Relaxed structures: MgCuSn

In MgCuSn, every Sn atom was replaced by Sb or Bi. Each began in the structure of MgCuSn, and the atoms and the lattice relaxed within its symmetry.

MgCuSn (F-43m), relaxed in LDA (GPAW):
{"group": "F-43m", "cell": {"a": 6.073}, "sites": [["Cu", "4a", 0, 0, 0], ["Mg", "4d", 0.25, 0.25, 0.75], ["Sn", "4c", 0.25, 0.25, 0.25]]}

MgCuBi (F-43m), relaxed in LDA (GPAW):
{"group": "F-43m", "cell": {"a": 6.255}, "sites": [["Bi", "4c", 0.25, 0.25, 0.25], ["Cu", "4a", 0, 0, 0], ["Mg", "4d", 0.25, 0.25, 0.75]]}

MgCuBi (F-43m), held on the lattice of MgCuSn, relaxed in LDA (GPAW):
{"group": "F-43m", "cell": {"a": 6.074}, "sites": [["Bi", "4c", 0.25, 0.25, 0.25], ["Cu", "4a", 0, 0, 0], ["Mg", "4d", 0.25, 0.25, 0.75]]}
